Computed properties of Cd2Al3CrS8 (R-3m)

This crystal was built from CdCr2S4 (Fd-3m) by replacing 75% of the Cr by Al in an ordered pattern.

PBE: plane-wave DFT, gave the structure
PET-OMat-S: machine-learned potential, relaxed for itself
r2SCAN+rVV10: meta-GGA DFT, relaxed for itself

Computing times, on virtual CPUs of a shared Intel Xeon (Granite Rapids) server
Method | k-points | One run
PBE | 4×4×4 | 2.3 min on 1 CPU
r2SCAN+rVV10 | 4×4×4 | 3.9 min on 1 CPU
PET-OMat-S | n/a | under 1 s on 1 CPU
One run is the wall time to compute the 14-atom cell from scratch, at fixed geometry with those k-points, plus any analysis of its bands, orbitals and charges, which differs between methods.

The formation energy's elemental references include the S8 molecule. Bulk Cd2Al3CrS8 was computed with parallel spins. At its relaxed geometry under PBE, the lower of two antiparallel starts ends within 15 meV per magnetic atom, so the true order is left open.

The crystal is trigonal, R-3m (No. 166, hexagonal axes), with a = 7.306 Å, c = 17.990 Å. Its sites are S 18h (0.1869, 0.3738, 0.0786), 6c (0, 0, 0.2646); Cr 3b (0, 0, 1/2); Al 9e (0, 1/2, 0); Cd 6c (0, 0, 0.1256). Al has 6 S at 2.44 Å; Cr has 6 S at 2.44 Å; Cd has 4 S at 2.50 to 2.51 Å.

At 0 K, PBE finds no imaginary vibration at the zone centre.

Property | PBE | PET-OMat-S | r2SCAN+rVV10
Band gap (eV) | 1.45 | n/a | 1.80
Formation energy (eV/atom) | −0.912 | −0.901 | n/a
Spin moment per atom (μB) | 0.21 | n/a | 0.21
Volume per atom (Å³) | 19.80 | 19.80 | 19.29
Bulk modulus (GPa) | 80 | 81 | 91
Harmonic-mean electron mass (m_e) | 0.642 | n/a | n/a
Harmonic-mean hole mass (m_e) | 1.36 | n/a | n/a
Shear modulus (GPa) | 34 | 30 | 36
Debye temperature from elasticity (K) | 375 | 355 | 384

In PBE the valence edge is mainly S p and Cr d; the conduction edge is mainly Cr d.